Cubic SnHfF6 from first principles

The starting structure is a calculated one, made by putting other elements into a structure from the Materials Project or the Crystallography Open Database and relaxing it with the learned potential PET-OMat.

We optimised the atoms and lattice with plane-wave HSE06 in VASP, keeping the symmetry. We then ran GLLB-SC (GPAW) on the result. For comparison we relaxed it with r2SCAN (VASP) and the machine-learned potential PET-MAD-S 1.6.

Computing times, on virtual CPUs of a shared Intel Xeon server
Method | k-points | One run
HSE06 (VASP) | 3×3×3 | not given
r2SCAN (VASP) | 6×6×6 | not given
GLLB-SC (GPAW) | 6×6×6 | 56 s on 2 CPUs
TASK (GPAW) | 6×6×6 | 2.3 min on 2 CPUs
DSH (VASP) | 3×3×3 | not given
HSE06+BSE (VASP) | 7×7×7 | not given
PET-MAD-S 1.6 | n/a | under 1 s on 1 CPU
One run is the wall time to compute the 8-atom cell from scratch, at fixed geometry with those k-points, plus any analysis of its bands, orbitals and charges, which differs between methods. One run of DSH (VASP) leaves out the run for its permittivity. Semilocal runs correct the energies, forces and stresses of HSE06 (VASP) for a coarse k-mesh, and a single run's time leaves them out. The time of a method with +BSE in its name includes its semilocal bands and screening, but not the run whose gap it borrows.

The HSE06 k-mesh is coarse, which can put its gap about 0.05 eV off.

The crystal is cubic (Fm-3m). Its primitive cell in POSCAR format:
SnHfF6
1.0
0 4.4052 4.4052
4.4052 0 4.4052
4.4052 4.4052 0
F Sn Hf
6 1 1
Direct
0.7737 0.2263 0.2263
0.2263 0.7737 0.7737
0.2263 0.7737 0.2263
0.7737 0.2263 0.7737
0.2263 0.2263 0.7737
0.7737 0.7737 0.2263
0.5 0.5 0.5
0 0 0

Hf has 6 F at 1.99 Å; Sn has 6 F at 2.41 Å.

Property | Method and value
Band gap (eV) | HSE06 gives 5.84, r2SCAN gives 4.93, GLLB-SC gives 7.48
Formation energy (eV/atom) | HSE06 gives −3.361, r2SCAN gives −3.435, PET-MAD-S 1.6 gives −3.400
Volume per atom (Å³) | HSE06 gives 21.37, r2SCAN gives 21.14, PET-MAD-S 1.6 gives 21.60
Bulk modulus (GPa) | PET-MAD-S 1.6 gives 65
Harmonic-mean electron mass (m_e) | r2SCAN gives 0.808, GLLB-SC gives 0.978
Harmonic-mean hole mass (m_e) | r2SCAN gives 0.73, GLLB-SC gives 0.90
Shear modulus (GPa) | PET-MAD-S 1.6 gives 11

In HSE06 the gap is direct. Excitons were added by the Bethe-Salpeter equation (HSE06+BSE, in VASP), on PBEsol bands moved rigidly to the gap of HSE06. In tests, such excitons' binding energies lay up to 35% above those of published calculations. The ions are held still. In a polar crystal their screening weakens the real binding, at times severalfold if it is well under 1 eV. The equation's k-mesh and limited bands can put its refractive index 5% off, or 10% near the absorption edge. HSE06's gap is often 1 to 3 eV too narrow in a wide-gap crystal, and about 1 eV in a thin film, which puts the excitons too low by as much, and an index up to 15% too high. In HSE06+BSE, the lowest direct exciton's binding energy is 0.84 eV, the lowest bright exciton's energy is 5.00 eV and the mean refractive index at 589 nm is 1.63. The binding energy counts from the smallest direct gap, and that exciton is bright.

At 0 K, PBEsol in the program VASP finds a vibration that is very soft or unstable.